MoCoSi (F-43m)

This crystal was modelled from VCoSi (F-43m; itself made from CoSi2 by substitution) by replacing V by Mo.

Structure relaxed by PBEsol in the program VASP. Also run on that structure: r2SCAN (GPAW) and all-electron PBE (FLEUR). Relaxed separately: the machine-learned potential PET-OMat-S.

Computing times, on virtual CPUs of a shared server
Method | k-points | One run
PBEsol (VASP) | 12×12×12 | not given
PBE (FLEUR) | 12×12×12 | 17 min on 1 CPU
r2SCAN (GPAW) | 12×12×12 | not given
PET-OMat-S | n/a | under 1 s on 1 CPU
One run is the wall time to compute the 3-atom cell from scratch, at fixed geometry with those k-points, plus any analysis of its bands, orbitals and charges, which differs between methods.

The density of states is a broadened average over interpolated bands, and can be 20% or more from the value at the Fermi level itself. The Fermi velocity is from interpolated bands, which at times puts it 10 to 20% too low. The spins were started parallel, and another order may lie lower.

Property | PBEsol | PET-OMat-S | r2SCAN | PBE
Formation energy (eV/atom) | −0.253 | −0.202 | n/a | n/a
Spin moment per atom (μB) | 0.19 | n/a | 0.30 | 0.06
Volume per atom (Å³) | 13.80 | 14.22 | n/a | n/a
Bulk modulus (GPa) | 223 | 177 | n/a | n/a
Density of states at E_F (states/eV per atom) | 1.35 | n/a | 1.00 | 1.47
Shear modulus (GPa) | 89 | 66 | n/a | n/a
Debye temperature from elasticity (K) | 485 | 421 | n/a | n/a
Highest phonon at Γ (cm⁻¹) | 331 | 317 | n/a | n/a
Mean Fermi velocity (10⁵ m/s) | 1.9 | n/a | 2.0 | 1.8

It has no band gap in PBEsol, and the states at the Fermi level are mainly Mo d and Co d.

At 0 K, PBEsol finds no imaginary vibration at the zone centre.

{"space_group": "F-43m (No. 216)", "abc_angstrom": [5.491, 5.491, 5.491], "angles": [90, 90, 90], "sites": [["Si", "4c", 0.25, 0.25, 0.25], ["Mo", "4d", 0.25, 0.25, 0.75], ["Co", "4a", 0, 0, 0]]}